Relaxed structures: Al2B4N5P

In Al2B4N5P, every P atom was replaced by As or Sb. Each began in the structure of Al2B4N5P, and the atoms and the lattice relaxed within its symmetry.

Al2B4N5As (P-3m1), held on the lattice of Al2B4N5P, relaxed in PBE+D3(BJ) (VASP):
{"group": "P-3m1", "cell": {"a": 2.518, "c": 24.468}, "sites": [["Al", "2d", "1/3", "2/3", 0.8915], ["As", "1a", 0, 0, 0], ["B", "2d", "1/3", "2/3", 0.2467], ["B", "2d", "1/3", "2/3", 0.6119], ["N", "1b", 0, 0, 0.5], ["N", "2c", 0, 0, 0.2465], ["N", "2c", 0, 0, 0.3869]]}
